Relaxed structures: HfCl4

In HfCl4, a fraction x of the Hf atoms was replaced by Zr. Every composition used one cell of 10 atoms with 2 of these sites, and the atoms and the lattice relaxed.

HfCl4 (P2/c), relaxed in PBE+D3(BJ) (VASP):
{"group": "P2/c", "cell": {"a": 6.307, "b": 7.388, "c": 6.175, "beta": 108.52}, "sites": [["Cl", "4g", 0.2451, 0.1369, 0.0202], ["Cl", "4g", 0.2721, 0.3917, 0.5047], ["Hf", "2f", 0.5, 0.3366, 0.25]]}

HfCl4 (P2/c), relaxed in LDA (GPAW):
{"group": "P2/c", "cell": {"a": 6.097, "b": 7.095, "c": 6.025, "beta": 109.1}, "sites": [["Cl", "4g", 0.2381, 0.128, 0.0106], ["Cl", "4g", 0.2655, 0.3887, 0.5045], ["Hf", "2f", 0.5, 0.3331, 0.25]]}

HfCl4 (P2/c), relaxed in optB88-vdW (CP2K):
{"group": "P2/c", "cell": {"a": 6.18, "b": 7.22, "c": 6.116, "beta": 108.85}, "sites": [["Cl", "4g", 0.2435, 0.1289, 0.011], ["Cl", "4g", 0.2649, 0.389, 0.5029], ["Hf", "2f", 0.5, 0.3313, 0.25]]}

HfZrCl8 (P2), relaxed in LDA (GPAW):
{"group": "P2", "cell": {"a": 6.037, "b": 7.094, "c": 6.101, "beta": 109.18}, "sites": [["Cl", "2e", 0.2405, 0.873, 0.7606], ["Cl", "2e", 0.2447, 0.3896, 0.7357], ["Cl", "2e", 0.2527, 0.6124, 0.265], ["Cl", "2e", 0.2589, 0.1263, 0.2354], ["Hf", "1b", 0, 0.6672, 0.5], ["Zr", "1d", 0.5, 0.3303, 0.5]]}

HfZrCl8 (P2), relaxed in optB88-vdW (CP2K):
{"group": "P2", "cell": {"a": 6.15, "b": 7.276, "c": 6.222, "beta": 108.89}, "sites": [["Cl", "2e", 0.2376, 0.8693, 0.7557], ["Cl", "2e", 0.2454, 0.3916, 0.7349], ["Cl", "2e", 0.2509, 0.6122, 0.2661], ["Cl", "2e", 0.2608, 0.128, 0.2399], ["Hf", "1b", 0, 0.668, 0.5], ["Zr", "1d", 0.5, 0.3298, 0.5]]}

ZrCl4 (P2/c), relaxed in optB88-vdW (CP2K):
{"group": "P2/c", "cell": {"a": 6.257, "b": 7.346, "c": 6.187, "beta": 108.88}, "sites": [["Cl", "4g", 0.2411, 0.1304, 0.0122], ["Cl", "4g", 0.2661, 0.3904, 0.5029], ["Zr", "2f", 0.5, 0.3308, 0.25]]}
